Relaxed structures from a DFT study of F on S's site in CdS (P63mc)

They can include metastable forms and reference structures, such as a clean host or a free molecule. Learned potentials proposed many of the starting structures, and made any amorphous part.

A periodic cell (Cd24FS23, charge +1), relaxed in r2SCAN+rVV10:
48
Lattice="8.2872 0 -6.7361 -4.1436 7.1769 -6.7361 4.1436 7.1769 6.7361" pbc="T T T"
Cd 6.159 8.42 -10.05
Cd 2.143 8.415 -10.046
S 4.117 4.784 -7.565
S 2.088 8.392 -7.539
S 6.17 8.375 -7.542
Cd 2.056 5.989 -6.722
Cd 6.165 5.975 -6.721
Cd 8.264 9.547 -6.724
Cd 6.228 13.115 -6.721
Cd 4.135 9.564 -6.634
S 4.26 2.429 -4.208
S 6.263 5.917 -4.189
S 2.067 6.022 -4.186
S -2.137 6.065 -4.204
S -0.076 9.584 -4.186
S 8.271 9.551 -4.188
S 6.272 13.236 -4.189
S 4.15 9.58 -4.116
F 8.295 2.402 -3.749
Cd 2.175 1.211 -3.42
Cd 4.13 4.82 -3.363
Cd -0.04 4.866 -3.415
Cd 8.29 11.937 -3.36
Cd 0.047 11.979 -3.359
Cd 8.295 4.714 -3.314
Cd 6.219 8.323 -3.338
Cd 2.031 8.416 -3.338
Cd 4.209 11.998 -3.338
S 10.307 8.325 -0.852
S 2.124 1.174 -0.845
S 8.292 4.747 -0.805
S -0.022 4.832 -0.84
S 4.151 4.79 -0.832
S 2.062 8.374 -0.798
S 6.201 8.366 -0.798
S -0.004 11.937 -0.829
S 4.14 11.953 -0.799
Cd -0.009 2.38 -0.598
Cd 4.16 2.422 0.017
Cd 2.089 5.976 -0.007
Cd 6.225 5.972 0.01
Cd 8.265 9.58 -0.007
Cd 2.053 13.128 -0.004
Cd 4.133 9.563 0.055
S 2.053 5.877 2.528
S 6.259 5.982 2.546
S 4.15 9.574 2.626
Cd 2.036 8.292 3.309

A periodic cell (Cd24FS23, charge -1), relaxed in r2SCAN+rVV10:
48
Lattice="8.2872 0 -6.7361 -4.1436 7.1769 -6.7361 4.1436 7.1769 6.7361" pbc="T T T"
Cd 2.69 8.499 -10.156
Cd 5.481 8.518 -10.194
S 4.118 4.748 -7.584
S 2.007 8.384 -7.557
S 6.164 8.4 -7.604
Cd 6.164 6.02 -6.778
Cd 2.071 6.005 -6.744
Cd 4.09 9.504 -6.669
Cd 8.241 9.533 -6.74
Cd 6.21 13.115 -6.707
Cd 4.165 2.388 -6.648
Cd -0.04 9.532 -6.609
F 9.064 3.255 -4.887
S 6.239 5.934 -4.215
S -2.085 6.045 -4.19
S 2.136 5.966 -4.193
S 8.295 9.538 -4.182
S 6.195 13.184 -4.18
S 4.396 2.286 -4.131
S -0.261 9.449 -4.091
S 4.076 9.534 -4.125
Cd 2.229 1.18 -3.395
Cd 4.175 4.684 -3.358
Cd -0.003 4.837 -3.439
Cd 8.36 4.788 -3.42
Cd 6.201 8.341 -3.363
Cd 1.912 8.373 -3.37
Cd -0.007 11.864 -3.408
Cd 4.169 11.956 -3.352
Cd 8.283 11.97 -3.419
S 2.073 1.163 -0.854
S 8.297 4.721 -0.878
S -0.043 4.836 -0.897
S 4.117 4.741 -0.806
S 6.247 8.348 -0.807
S 2.055 8.354 -0.816
S 10.39 8.37 -0.779
S -0.008 11.932 -0.849
S 4.139 11.938 -0.805
Cd 0.037 2.436 -0.087
Cd 2.04 5.947 0.028
Cd 6.222 5.926 -0.021
Cd 4.142 9.531 0.002
Cd 2.047 13.128 0.025
S 6.213 5.939 2.527
S 4.254 9.573 2.549
S 2.142 6.069 2.564
Cd 2.144 8.444 3.406

A periodic cell (Cd24FS23, atomic moments summing to 0.5 μB), relaxed in r2SCAN+rVV10:
48
Lattice="8.2872 0 -6.7361 -4.1436 7.1769 -6.7361 4.1436 7.1769 6.7361" pbc="T T T"
Cd 6.174 8.43 -10.162
S 4.128 4.778 -7.587
S 2.106 8.385 -7.632
S 6.184 8.397 -7.625
Cd 2.07 6 -6.751
Cd 6.194 5.999 -6.786
Cd -2.06 5.971 -6.733
Cd 4.138 9.569 -6.697
Cd 8.27 9.557 -6.749
Cd 8.286 2.38 -6.631
S 4.211 2.419 -4.197
F 8.37 2.436 -4.229
S -2.067 6.015 -4.192
S 2.056 6.008 -4.208
S 6.248 5.962 -4.243
S -0.022 9.602 -4.238
S 4.16 9.593 -4.176
S 8.316 9.559 -4.208
S 6.269 13.224 -4.237
Cd 6.349 1.279 -3.439
Cd 8.296 4.698 -3.432
Cd 4.144 4.829 -3.397
Cd 2.055 8.406 -3.378
Cd 6.242 8.358 -3.385
Cd 4.202 12.009 -3.38
Cd 8.297 11.959 -3.389
Cd 2.118 1.235 -3.343
Cd 0.003 4.784 -3.336
S 8.285 4.749 -0.889
S 4.146 4.8 -0.858
S 2.063 1.211 -0.788
S -0.003 4.754 -0.781
S 2.062 8.371 -0.84
S 6.213 8.368 -0.845
S 10.375 8.377 -0.791
S 0.017 11.954 -0.844
S 4.152 11.96 -0.841
Cd 4.178 2.403 -0.047
Cd 2.077 5.981 0
Cd 6.231 5.973 -0.021
Cd 10.352 5.951 -0.044
Cd 4.139 9.563 -0.001
Cd 8.274 9.567 -0.001
S 2.08 5.946 2.541
S 6.262 6.019 2.523
S 4.165 9.569 2.543
Cd 4.201 4.811 3.355
Cd 2.098 8.354 3.39

A periodic cell (Cd24FS23, charge +1), relaxed in r2SCAN+rVV10:
48
Lattice="8.2872 0 -6.7361 -4.1436 7.1769 -6.7361 4.1436 7.1769 6.7361" pbc="T T T"
Cd 1.753 8.163 -10.021
S 6.192 8.409 -7.666
S 4.129 4.783 -7.579
S 2.105 8.365 -7.58
Cd 6.186 6.022 -6.804
Cd 2.067 5.96 -6.707
Cd 4.169 9.585 -6.729
Cd 8.276 9.556 -6.747
F 8.589 2.582 -4.335
S 6.262 5.924 -4.26
S 6.254 13.117 -4.281
S 4.139 2.445 -4.215
S 2.059 5.99 -4.178
S -2.103 6.056 -4.191
S 4.168 9.529 -4.213
S 8.306 9.541 -4.204
S 0.002 9.627 -4.231
Cd 8.351 4.755 -3.482
Cd -2.085 8.469 -3.46
Cd 4.161 4.842 -3.356
Cd 6.247 8.318 -3.377
Cd 2.055 8.39 -3.378
Cd 4.178 11.911 -3.378
Cd 8.311 11.929 -3.372
Cd 0.096 12.009 -3.372
Cd 2.04 1.247 -3.34
Cd -0.027 4.831 -3.318
Cd 10.38 8.381 -3.309
S 8.282 4.744 -0.949
S 2.081 1.198 -0.778
S 0.015 4.801 -0.759
S 4.164 4.804 -0.833
S 2.074 8.397 -0.846
S 6.213 8.362 -0.843
S 0.016 11.95 -0.842
S 4.154 11.959 -0.845
S 10.411 8.402 -0.743
Cd 10.345 5.952 -0.101
Cd 4.174 2.417 -0.025
Cd 2.111 6.026 0.001
Cd 6.254 5.971 -0.012
Cd 4.149 9.568 0.009
Cd 8.275 9.565 -0.032
Cd 2.082 13.128 0.004
Cd 0.051 2.425 0.053
S 2.133 5.987 2.544
S 6.301 6.033 2.529
S 4.127 9.618 2.556

A periodic cell (Cd24FS23, charge +1), relaxed in r2SCAN+rVV10:
48
Lattice="8.2872 0 -6.7361 -4.1436 7.1769 -6.7361 4.1436 7.1769 6.7361" pbc="T T T"
S 4.12 4.777 -7.578
S 2.104 8.38 -7.634
S 6.17 8.396 -7.626
Cd 6.178 5.997 -6.782
Cd 6.202 13.109 -6.786
Cd 8.277 2.385 -6.747
Cd 2.057 5.987 -6.747
Cd 8.266 9.549 -6.74
Cd 4.127 9.56 -6.686
S 4.194 2.422 -4.198
F 8.262 2.404 -4.21
S 6.228 5.926 -4.241
S -2.107 6.005 -4.197
S 2.034 6.007 -4.205
S 8.298 9.525 -4.2
S -0.041 9.599 -4.246
S 4.152 9.574 -4.172
S 6.272 13.196 -4.245
Cd 6.241 1.207 -3.414
Cd 4.112 4.825 -3.376
Cd 8.286 4.758 -3.412
Cd 6.223 8.329 -3.373
Cd -2.048 8.374 -3.398
Cd 2.045 8.401 -3.371
Cd 8.282 11.914 -3.373
Cd 0.058 11.98 -3.372
Cd 4.194 11.99 -3.374
Cd 2.103 1.221 -3.34
Cd -0.019 4.789 -3.337
Cd 10.375 8.34 -3.338
S 8.274 4.73 -0.897
S 2.059 1.193 -0.769
S -0.006 4.772 -0.767
S 4.146 4.794 -0.845
S 2.056 8.373 -0.835
S 6.201 8.357 -0.837
S 10.356 8.368 -0.769
S 0.002 11.938 -0.842
S 4.145 11.951 -0.839
Cd 4.173 2.4 -0.053
Cd 2.09 5.993 0
Cd 6.228 5.969 -0.011
Cd 4.133 9.559 0.01
Cd 8.249 9.569 -0.006
Cd 2.072 13.121 -0.007
S 2.075 5.926 2.543
S 6.261 6.009 2.531
S 4.149 9.568 2.564

A periodic cell (Cd24FS23, atomic moments summing to 0.5 μB), relaxed in r2SCAN+rVV10:
48
Lattice="8.2872 0 -6.7361 -4.1436 7.1769 -6.7361 4.1436 7.1769 6.7361" pbc="T T T"
Cd 6.108 8.452 -10.17
S 4.117 4.773 -7.562
S 2.095 8.38 -7.622
S 6.17 8.386 -7.621
Cd 6.194 5.988 -6.775
Cd -2.078 5.975 -6.709
Cd 2.058 6.001 -6.73
Cd 8.253 9.544 -6.733
Cd 4.13 9.557 -6.672
Cd 8.274 2.375 -6.529
S 4.21 2.405 -4.175
S -2.082 6.016 -4.166
S 2.049 6.002 -4.186
S 6.238 5.956 -4.226
S 8.298 9.545 -4.189
S -0.046 9.587 -4.221
S 6.256 13.208 -4.22
F 8.315 2.435 -4.098
S 4.142 9.586 -4.15
Cd 6.368 1.271 -3.442
Cd 8.28 4.677 -3.423
Cd 4.134 4.817 -3.373
Cd 6.222 8.344 -3.356
Cd 2.03 8.402 -3.355
Cd 8.286 11.942 -3.365
Cd 0.045 11.974 -3.364
Cd 4.193 12.006 -3.353
Cd 2.118 1.226 -3.325
Cd -0.012 4.787 -3.319
Cd 10.375 8.341 -3.337
S 8.277 4.739 -0.877
S 2.039 1.211 -0.768
S -0.014 4.734 -0.762
S 4.14 4.79 -0.833
S 2.052 8.362 -0.812
S 6.206 8.364 -0.813
S 10.379 8.377 -0.779
S 0.005 11.944 -0.825
S 4.137 11.961 -0.811
Cd 4.161 2.386 -0.035
Cd 2.063 5.967 0.016
Cd 6.228 5.967 0
Cd 10.342 5.951 -0.033
Cd 4.128 9.562 0.023
Cd 8.276 9.56 0.019
S 6.25 6.008 2.545
S 2.065 5.934 2.557
S 4.159 9.565 2.569

A periodic cell (Cd24FS23, charge -1), relaxed in r2SCAN+rVV10:
48
Lattice="8.2872 0 -6.7361 -4.1436 7.1769 -6.7361 4.1436 7.1769 6.7361" pbc="T T T"
Cd 5.467 8.476 -10.257
Cd 2.73 8.455 -10.246
S 6.171 8.368 -7.651
S 4.118 4.71 -7.627
S 1.982 8.346 -7.625
Cd 2.067 5.97 -6.806
Cd 6.169 5.984 -6.83
Cd 8.241 9.498 -6.772
Cd 4.157 2.351 -6.686
Cd 4.08 9.442 -6.728
Cd -0.05 9.489 -6.651
Cd 6.195 13.069 -6.74
F 8.957 3.302 -4.896
S 6.215 5.915 -4.261
S 4.412 2.234 -4.173
S 2.147 5.918 -4.25
S -2.08 5.986 -4.228
S 4.03 9.49 -4.179
S 8.29 9.49 -4.219
S 6.167 13.118 -4.216
S -0.312 9.4 -4.132
Cd 0.005 4.79 -3.497
Cd 8.276 11.927 -3.465
Cd 4.176 4.626 -3.395
Cd 8.363 4.845 -3.44
Cd 1.87 8.32 -3.421
Cd 6.166 8.325 -3.414
Cd -0.024 11.812 -3.436
Cd 4.135 11.908 -3.388
S -0.048 4.787 -0.951
S 2.042 1.142 -0.881
S 8.282 4.673 -0.916
S 2.052 8.32 -0.866
S 6.244 8.311 -0.856
S -0.014 11.901 -0.88
S 4.104 4.702 -0.84
S 10.379 8.324 -0.811
S 4.125 11.903 -0.842
Cd 0.013 2.403 -0.072
Cd 6.21 5.892 -0.061
Cd 2.02 5.913 -0.024
Cd 4.138 9.496 -0.04
Cd 2.041 13.106 -0.007
S 6.185 5.896 2.489
S 2.159 6.057 2.513
S 4.277 9.526 2.507
Cd 6.391 8.308 3.313
Cd 2.157 8.426 3.377

A periodic cell (Cd24FS23, charge -1), relaxed in r2SCAN+rVV10:
48
Lattice="8.2872 0 -6.7361 -4.1436 7.1769 -6.7361 4.1436 7.1769 6.7361" pbc="T T T"
Cd 2.672 8.466 -10.313
Cd 5.558 8.489 -10.235
S 2.001 8.377 -7.665
S 6.122 8.403 -7.647
S 4.082 4.751 -7.546
Cd 6.163 6.012 -6.797
Cd -2.122 5.966 -6.659
Cd 2.03 6.029 -6.738
Cd -0.033 9.519 -6.659
Cd 4.043 9.504 -6.698
Cd 8.2 9.538 -6.738
Cd 6.169 13.128 -6.702
Cd 4.098 2.387 -6.605
Cd 8.232 2.316 -6.338
F 9.164 3.391 -4.572
S 2.083 5.968 -4.177
S 6.178 5.988 -4.219
S 8.264 9.531 -4.176
S 4.031 9.563 -4.152
S 6.158 13.14 -4.171
S 4.33 2.289 -4.087
S -2.089 5.993 -4.126
S -0.234 9.461 -4.124
Cd -0.049 11.867 -3.384
Cd 8.245 11.949 -3.378
Cd 2.16 1.206 -3.279
Cd 4.142 4.703 -3.345
Cd -0.004 4.823 -3.281
Cd 8.346 5.049 -3.343
Cd 1.91 8.371 -3.349
Cd 6.144 8.389 -3.349
Cd 4.098 11.975 -3.335
S 4.079 4.754 -0.789
S 8.232 4.751 -0.838
S 2.009 8.339 -0.8
S 6.182 8.372 -0.797
S -0.038 11.943 -0.821
S 4.096 11.953 -0.79
S 1.977 1.2 -0.736
S -0.069 4.689 -0.74
S 10.344 8.395 -0.722
Cd 6.156 5.965 0.025
Cd 4.079 9.55 0.033
Cd 1.985 5.93 0.073
S 6.162 5.982 2.57
S 2.172 6.174 2.596
S 4.241 9.613 2.571
Cd 2.144 8.535 3.481

A periodic cell (Cd48FS47, charge +1), relaxed in r2SCAN+rVV10:
96
Lattice="0 0 13.4722 12.4308 7.1769 0 0 14.3539 0" pbc="T T T"
S 4.071 2.41 2.519
S 2.051 5.893 2.506
S 6.252 6.009 2.509
S 10.428 6.046 2.516
S 0.02 9.54 2.509
S 4.155 9.573 2.522
S 8.392 9.597 2.503
S 10.398 13.083 2.518
S 2.021 13.233 2.505
S 6.193 13.171 2.509
S 8.298 16.75 2.524
F 0.007 2.395 2.964
Cd 8.335 4.812 3.329
Cd 2.091 8.317 3.327
Cd 6.275 8.415 3.325
Cd 4.1 11.986 3.329
Cd 10.371 15.514 3.332
Cd 6.189 15.572 3.33
Cd 2.018 1.238 3.402
Cd 0.01 4.712 3.4
Cd 4.194 4.812 3.352
Cd 10.428 8.41 3.403
Cd 0.015 11.92 3.354
Cd 8.261 11.991 3.353
S 2.041 1.216 5.916
S 0.003 4.743 5.915
S 4.156 4.792 5.88
S 2.08 8.357 5.862
S 6.228 8.381 5.861
S 10.396 8.39 5.917
S 0.009 11.946 5.882
S 4.136 11.964 5.864
S 8.28 11.966 5.881
S 10.363 15.544 5.866
S 6.212 15.551 5.864
S 8.295 19.14 5.863
Cd 4.155 2.4 6.697
Cd 2.085 5.981 6.71
Cd 6.233 5.993 6.702
Cd 0.01 9.547 6.703
Cd 4.148 9.567 6.69
Cd 8.281 9.578 6.709
Cd 2.075 13.144 6.711
Cd 6.202 13.163 6.703
Cd 10.352 13.162 6.699
Cd 8.29 16.745 6.695
Cd 10.367 20.317 6.696
Cd 0.002 2.391 6.85
S 4.176 2.41 9.24
S 2.08 5.984 9.249
S 6.233 5.997 9.242
S 0.017 9.557 9.243
S 4.152 9.571 9.231
S 8.292 9.57 9.246
S 2.082 13.157 9.248
S 6.208 13.158 9.243
S 10.34 13.171 9.24
S 8.296 16.746 9.236
S 10.371 20.303 9.238
S 0.008 2.393 9.386
Cd 10.32 8.317 10.038
Cd 12.415 12.031 10.046
Cd 2.151 15.539 10.044
Cd 4.161 4.806 10.07
Cd 2.09 8.38 10.08
Cd 6.214 8.381 10.08
Cd 0.022 11.945 10.072
Cd 4.151 11.952 10.08
Cd 8.275 11.96 10.071
Cd 6.239 15.544 10.08
Cd 10.366 15.568 10.081
Cd 8.282 19.128 10.08
S 4.161 4.792 12.605
S 10.319 8.334 12.613
S 2.082 8.364 12.621
S 6.219 8.379 12.621
S 0.007 11.943 12.608
S 4.143 11.955 12.622
S 8.277 11.97 12.608
S 12.424 12.01 12.619
S 2.127 15.532 12.618
S 10.361 15.55 12.621
S 6.219 15.553 12.621
S 8.292 19.134 12.622
Cd 0.001 2.386 12.873
Cd 2.106 5.983 13.439
Cd 6.227 5.988 13.447
Cd 0.01 9.554 13.449
Cd 8.27 9.593 13.437
Cd 2.069 13.124 13.44
Cd 6.208 13.161 13.448
Cd 4.181 2.423 13.456
Cd 4.147 9.566 13.459
Cd 10.32 13.172 13.455
Cd 8.291 16.744 13.459
Cd 10.373 20.286 13.452

A periodic cell (Cd48FS47, charge -1), relaxed in r2SCAN+rVV10:
96
Lattice="0 0 13.4722 12.4308 7.1769 0 0 14.3539 0" pbc="T T T"
Cd 6.191 5.974 0.013
Cd 4.146 9.574 0.019
Cd 2.041 13.141 0.042
Cd 6.187 13.179 -0.001
Cd 8.251 16.767 0.019
Cd 4.07 2.395 0.121
Cd 2.035 5.949 0.067
Cd 8.3 9.579 0.083
Cd 10.36 20.326 0.071
F 0.959 3.283 1.759
S 6.2 5.957 2.549
S 0.001 9.566 2.53
S 10.396 13.083 2.531
S 6.249 13.16 2.537
S 3.926 2.285 2.632
S 2.095 6.08 2.588
S 10.341 6.054 2.581
S 8.509 9.489 2.596
S 4.243 9.631 2.557
S 2.031 13.249 2.559
S 8.254 16.716 2.559
Cd 1.385 1.384 3.223
Cd 10.973 8.585 3.244
Cd 0.063 4.666 3.284
Cd 4.108 4.711 3.312
Cd 6.346 8.375 3.347
Cd 8.292 11.886 3.347
Cd 4.114 12.053 3.348
Cd 10.36 15.504 3.333
Cd 6.103 15.572 3.35
Cd 12.401 19.16 3.317
Cd 2.139 8.472 3.373
Cd 8.309 19.142 3.364
S 2.025 1.23 5.808
S 0 4.723 5.836
S 10.345 8.386 5.845
S 4.15 4.794 5.873
S 8.278 4.779 5.915
S 2.063 8.4 5.914
S 6.214 8.386 5.899
S 4.122 11.981 5.897
S 8.258 11.96 5.895
S 10.35 15.544 5.881
S 6.191 15.558 5.899
S 12.408 19.14 5.878
Cd 4.083 2.391 6.676
Cd 2.056 5.973 6.656
Cd 6.206 5.991 6.731
Cd 10.349 6.026 6.695
Cd 4.147 9.589 6.731
Cd 8.311 9.556 6.724
Cd 10.368 13.131 6.658
Cd 2.038 13.216 6.661
Cd 6.196 13.171 6.733
Cd 8.271 16.736 6.724
Cd 12.409 16.763 6.728
Cd 12.399 9.509 6.766
S 4.126 2.402 9.232
S 2.076 6 9.213
S 2.054 13.164 9.222
S 10.332 13.173 9.212
S 6.193 5.987 9.283
S 10.348 6.001 9.257
S 4.15 9.582 9.278
S 8.291 9.569 9.278
S 12.424 9.588 9.297
S 6.205 13.177 9.281
S 12.42 16.747 9.274
S 8.267 16.751 9.272
Cd 12.422 12.011 10.043
Cd 4.115 4.779 10.114
Cd 8.283 4.797 10.098
Cd 2.073 8.377 10.102
Cd 6.219 8.381 10.125
Cd 10.362 8.38 10.141
Cd 4.119 11.983 10.095
Cd 8.281 11.964 10.097
Cd 2.074 15.546 10.089
Cd 10.341 15.55 10.099
Cd 6.183 15.574 10.122
Cd 12.418 19.154 10.087
S 8.284 4.805 12.642
S 2.084 8.355 12.645
S 4.118 11.966 12.638
S 8.254 11.955 12.641
S 12.393 12.028 12.569
S 2.064 15.521 12.621
S 10.327 15.567 12.643
S 12.409 19.13 12.628
S 4.113 4.768 12.658
S 6.235 8.382 12.669
S 10.381 8.384 12.689
S 6.161 15.585 12.666
Cd 0.021 2.444 13.4
Cd 0.006 9.556 13.461
Cd 10.32 13.169 13.465

A periodic cell (Cd48FS47, atomic moments summing to 0.5 μB), relaxed in r2SCAN+rVV10:
96
Lattice="0 0 13.4722 12.4308 7.1769 0 0 14.3539 0" pbc="T T T"
Cd 4.145 9.572 0.002
Cd 0.007 2.399 0.114
F 0.007 2.404 2.517
S 4.087 2.419 2.528
S 2.06 5.926 2.527
S 6.243 6.002 2.525
S 10.422 6.025 2.523
S 0.015 9.555 2.529
S 4.154 9.586 2.544
S 8.359 9.604 2.523
S 10.387 13.092 2.527
S 2.027 13.222 2.523
S 6.202 13.183 2.527
S 8.307 16.753 2.54
Cd 1.974 1.269 3.32
Cd 0.008 4.668 3.318
Cd 10.454 8.426 3.325
Cd 4.18 4.812 3.381
Cd 8.333 4.817 3.352
Cd 2.084 8.343 3.358
Cd 6.263 8.404 3.354
Cd 0.013 11.935 3.384
Cd 4.113 11.998 3.357
Cd 8.264 11.994 3.381
Cd 10.376 15.509 3.353
Cd 6.194 15.584 3.354
S 2.037 1.228 5.856
S 0.005 4.742 5.852
S 4.153 4.794 5.915
S 8.309 4.802 5.892
S 2.078 8.36 5.897
S 6.232 8.392 5.895
S 10.406 8.404 5.862
S 0.007 11.962 5.917
S 4.131 11.973 5.897
S 8.289 11.976 5.915
S 10.365 15.536 5.893
S 6.201 15.566 5.894
Cd 4.122 2.394 6.727
Cd 2.056 5.965 6.718
Cd 6.232 5.996 6.718
Cd 10.372 6.011 6.725
Cd 0.006 9.561 6.718
Cd 4.146 9.574 6.722
Cd 8.315 9.574 6.716
Cd 10.386 13.146 6.727
Cd 2.071 13.19 6.721
Cd 6.207 13.172 6.72
Cd 8.291 16.752 6.7
Cd 0.007 2.4 6.804
S 8.29 16.75 9.241
S 0.003 2.396 9.312
S 4.123 2.387 9.266
S 2.05 5.973 9.258
S 6.22 5.988 9.255
S 10.365 6.009 9.267
S 0.007 9.57 9.254
S 4.143 9.572 9.26
S 8.312 9.562 9.259
S 10.385 13.149 9.267
S 2.077 13.187 9.263
S 6.215 13.164 9.255
Cd 4.141 4.792 10.063
Cd 8.294 4.787 10.075
Cd 2.074 8.368 10.085
Cd 6.223 8.383 10.081
Cd 0.008 11.966 10.066
Cd 4.141 11.966 10.082
Cd 8.289 11.964 10.064
Cd 6.215 15.559 10.076
Cd 10.361 15.553 10.075
Cd 2.066 1.201 10.154
Cd 0.005 4.779 10.154
Cd 10.366 8.382 10.155
S 4.157 4.798 12.604
S 8.292 4.788 12.618
S 2.078 8.375 12.625
S 6.218 8.386 12.621
S 0.008 11.951 12.605
S 4.143 11.96 12.621
S 8.278 11.976 12.605
S 6.219 15.559 12.619
S 10.362 15.555 12.617
S 2.054 1.211 12.707
S 0.006 4.767 12.706
S 10.387 8.394 12.71
Cd 10.37 20.31 13.448
Cd 4.167 2.417 13.451
Cd 2.1 5.993 13.459
Cd 6.224 5.993 13.454
Cd 0.005 9.566 13.461
Cd 8.271 9.595 13.455
Cd 2.073 13.135 13.456
Cd 6.208 13.167 13.457
Cd 10.336 13.172 13.45
Cd 8.292 16.75 13.469

A periodic cell (Cd48FS47, charge +1), relaxed in r2SCAN+rVV10:
96
Lattice="0 0 13.4722 12.4308 7.1769 0 0 14.3539 0" pbc="T T T"
Cd 12.424 9.564 0
S 4.088 2.428 2.503
S 2.068 5.907 2.519
S 6.253 5.997 2.519
S 10.429 6.023 2.505
S 0.007 9.536 2.519
S 4.148 9.566 2.533
S 8.355 9.603 2.517
F 12.411 9.578 2.523
S 10.37 13.086 2.507
S 2.022 13.193 2.516
S 6.192 13.177 2.519
S 8.296 16.748 2.523
Cd -0.001 4.742 3.336
Cd 10.398 8.392 3.334
Cd 10.361 15.509 3.348
Cd 6.192 15.577 3.347
Cd 8.335 19.157 3.345
Cd 2.081 1.2 3.351
Cd 4.195 4.811 3.384
Cd 2.079 8.334 3.358
Cd 6.252 8.394 3.356
Cd 0.003 11.911 3.384
Cd 4.12 11.972 3.358
Cd 8.252 11.992 3.383
S 2.026 1.224 5.859
S 4.144 4.78 5.909
S 2.072 8.35 5.892
S 6.227 8.378 5.89
S 10.402 8.39 5.851
S 12.427 11.903 5.852
S 0 11.955 5.91
S 4.129 11.965 5.892
S 8.286 11.961 5.909
S 10.359 15.527 5.882
S 6.195 15.556 5.881
S 8.302 19.144 5.88
Cd 4.127 2.387 6.73
Cd 2.056 5.96 6.722
Cd 6.226 5.982 6.715
Cd 10.363 5.989 6.725
Cd -0.001 9.551 6.717
Cd 4.143 9.565 6.717
Cd 8.304 9.562 6.721
Cd 10.371 13.142 6.725
Cd 2.067 13.172 6.723
Cd 6.206 13.162 6.717
Cd 8.286 16.742 6.7
Cd 12.421 9.564 6.812
S 8.287 16.742 9.238
S 4.119 2.378 9.27
S 2.046 5.963 9.261
S 6.217 5.98 9.251
S 10.361 6 9.265
S 0.002 9.561 9.252
S 4.143 9.565 9.255
S 8.308 9.552 9.26
S 12.429 9.565 9.324
S 10.38 13.14 9.265
S 2.073 13.18 9.262
S 6.211 13.155 9.252
Cd -0.001 4.781 10.149
Cd 4.142 4.786 10.063
Cd 2.074 8.364 10.078
Cd 6.216 8.373 10.077
Cd 10.355 8.368 10.147
Cd 0.004 11.955 10.064
Cd 4.14 11.957 10.078
Cd 8.284 11.956 10.063
Cd 2.07 15.544 10.149
Cd 6.216 15.55 10.069
Cd 10.356 15.546 10.069
Cd 8.287 19.132 10.069
S 4.155 4.795 12.603
S 2.077 8.366 12.621
S 6.213 8.374 12.62
S 0.006 11.939 12.605
S 4.141 11.954 12.621
S 8.27 11.965 12.604
S 6.217 15.548 12.612
S 10.357 15.549 12.612
S 8.285 19.132 12.613
S 2.057 1.198 12.719
S 0.001 4.768 12.718
S 10.363 8.375 12.715
Cd 4.174 2.415 13.425
Cd 6.226 5.986 13.45
Cd 2.069 13.116 13.447
Cd 6.203 13.161 13.45
Cd 10.321 13.171 13.432
Cd 10.365 20.288 13.43
Cd 2.106 5.991 13.452
Cd 0.003 9.55 13.45
Cd 4.143 9.565 13.461
Cd 8.254 9.591 13.45
Cd 8.287 16.742 13.45

A periodic cell (Cd48FS47, charge -1), relaxed in r2SCAN+rVV10:
96
Lattice="0 0 13.4722 12.4308 7.1769 0 0 14.3539 0" pbc="T T T"
Cd 2.033 5.93 0.04
Cd 6.213 5.965 0.009
Cd 4.154 9.561 0.008
Cd 2.077 13.156 0.024
Cd 8.273 16.747 0.005
Cd 10.362 20.314 0.032
Cd 4.088 2.384 0.09
Cd 8.314 9.565 0.06
Cd 12.403 9.483 0.394
F 1.009 3.421 2.075
S 6.201 5.955 2.545
S 10.338 5.985 2.547
S 0.02 9.562 2.537
S 4.298 9.656 2.543
S 10.392 13.134 2.515
S 6.295 13.158 2.535
S 8.256 16.724 2.547
S 2.219 6.201 2.551
S 8.526 9.484 2.578
S 2.069 13.207 2.55
S 3.966 16.64 2.611
Cd 10.999 8.509 3.077
Cd 1.461 1.346 3.179
Cd 4.11 4.703 3.318
Cd 0.137 5.02 3.345
Cd 6.37 8.364 3.342
Cd 10.351 15.544 3.345
Cd 12.42 19.154 3.318
Cd 2.193 8.563 3.399
Cd 8.335 11.875 3.362
Cd 4.166 12.062 3.362
Cd 6.126 15.562 3.352
Cd 8.291 19.137 3.37
S 10.398 8.405 5.723
S 2.032 1.243 5.758
S 0.025 4.765 5.855
S 4.15 4.798 5.881
S 8.3 4.8 5.918
S 2.095 8.408 5.934
S 6.245 8.395 5.893
S 0.003 11.982 5.878
S 4.145 11.997 5.911
S 8.304 11.968 5.91
S 6.202 15.571 5.905
S 10.372 15.556 5.896
Cd 4.083 2.393 6.688
Cd 2.079 5.987 6.717
Cd 6.214 5.997 6.72
Cd 10.374 6.071 6.672
Cd 8.369 9.544 6.691
Cd 12.414 9.53 6.737
Cd 0.003 9.604 6.734
Cd 4.183 9.599 6.743
Cd 2.059 13.238 6.672
Cd 6.232 13.176 6.734
Cd 10.394 13.154 6.72
Cd 8.287 16.753 6.723
S 4.125 2.398 9.247
S 10.379 6.026 9.234
S 8.336 9.568 9.25
S 2.087 13.211 9.236
S 0.017 2.419 9.262
S 2.078 5.993 9.269
S 6.213 5.995 9.272
S 0.022 9.589 9.279
S 4.184 9.594 9.287
S 6.247 13.184 9.282
S 10.397 13.168 9.271
S 8.296 16.758 9.274
Cd 4.145 4.781 10.118
Cd 8.313 4.816 10.076
Cd 2.104 8.392 10.105
Cd 6.266 8.39 10.116
Cd 0.022 12.003 10.081
Cd 4.15 12.004 10.09
Cd 8.316 11.961 10.094
Cd 6.207 15.586 10.114
Cd 10.375 15.566 10.106
Cd 2.063 1.227 10.167
Cd 0.026 4.791 10.168
Cd 10.405 8.398 10.162
S 2.091 8.343 12.646
S 8.292 11.949 12.637
S 0.008 11.958 12.622
S 4.146 11.962 12.632
S 8.29 19.135 12.62
S 2.005 1.212 12.698
S 4.133 4.765 12.659
S 6.246 8.371 12.658
S 10.402 8.374 12.694
S 12.424 11.854 12.695
S 6.176 15.57 12.657
S 10.361 15.553 12.652
Cd 10.386 13.142 13.436
Cd 0.027 9.568 13.468
Cd 6.222 13.164 13.466
